Crystal record: ZrPtPb (F-43m)

This crystal was built from ZrPtSn (F-43m) by replacing Sn by Pb.

Method
We optimised the atoms and lattice with plane-wave r2SCAN in our DFT code, keeping the symmetry. We then ran the hybrid HSE06 (our DFT code) on the result. For comparison we relaxed it with PBEsol (our DFT code).

Computing times, on virtual CPUs of a shared AMD EPYC server
Method | k-points | One run
r2SCAN (our DFT code) | 8×8×8 | 19 s on 1 CPU
r2SCAN (VASP) | 8×8×8 | not given
PBEsol (our DFT code) | 8×8×8 | 12 s on 1 CPU
mTASK (VASP) | 8×8×8 | not given
GLLB-SC (GPAW) | 8×8×8 | not given
HSE06 (our DFT code) | 4×4×4 | 22 s on 1 CPU
HSEsol (VASP) | 4×4×4 | not given
One run is the wall time to compute the 3-atom cell from scratch, at fixed geometry with those k-points, plus any analysis of its bands, orbitals and charges, which differs between methods.

Spin-orbit coupling is left out of the properties listed below, though the crystal holds Pb and Pt. For the thermal conductivity, force constants were fitted to randomly displaced supercells, with k-meshes of their own, for the phonons' Boltzmann equation with three-phonon, four-phonon and isotope scattering. The crystal is perfect, ordered and at its 0 K volume, and conduction and scattering by electrons are left out. With r2SCAN or PBEsol, half of about 90 measured crystals came within a fifth and nine in ten within a factor of 2, not counting the softest and most anharmonic, for which no value is given. A learned potential lacks long-range dipole forces, and is typically 10 to 25% from DFT.

Properties
Property | Method and value
Band gap (eV) | r2SCAN gives 0.95, HSE06 gives 1.11, PBEsol gives 0.84
Formation energy (eV/atom) | r2SCAN gives −0.895, PBEsol gives −0.754
Volume per atom (Å³) | r2SCAN gives 22.52, PBEsol gives 22.08
Mean lattice thermal conductivity at 300 K (W/(m K)) | r2SCAN gives 10.9, PBEsol gives 11.1
Mean static permittivity | PBEsol gives 23.5
Bulk modulus (GPa) | PBEsol gives 136

In r2SCAN the gap is indirect; the valence edge is mainly Zr d; the conduction edge is mainly Zr d and Pt d.

Stability
At 0 K, r2SCAN finds no imaginary vibration at the zone centre.

Structure
The crystal is cubic, F-43m (No. 216), with a = 6.465 Å. Its sites are Zr 4a (0, 0, 0); Pb 4b (0, 0, 1/2); Pt 4c (1/4, 1/4, 1/4).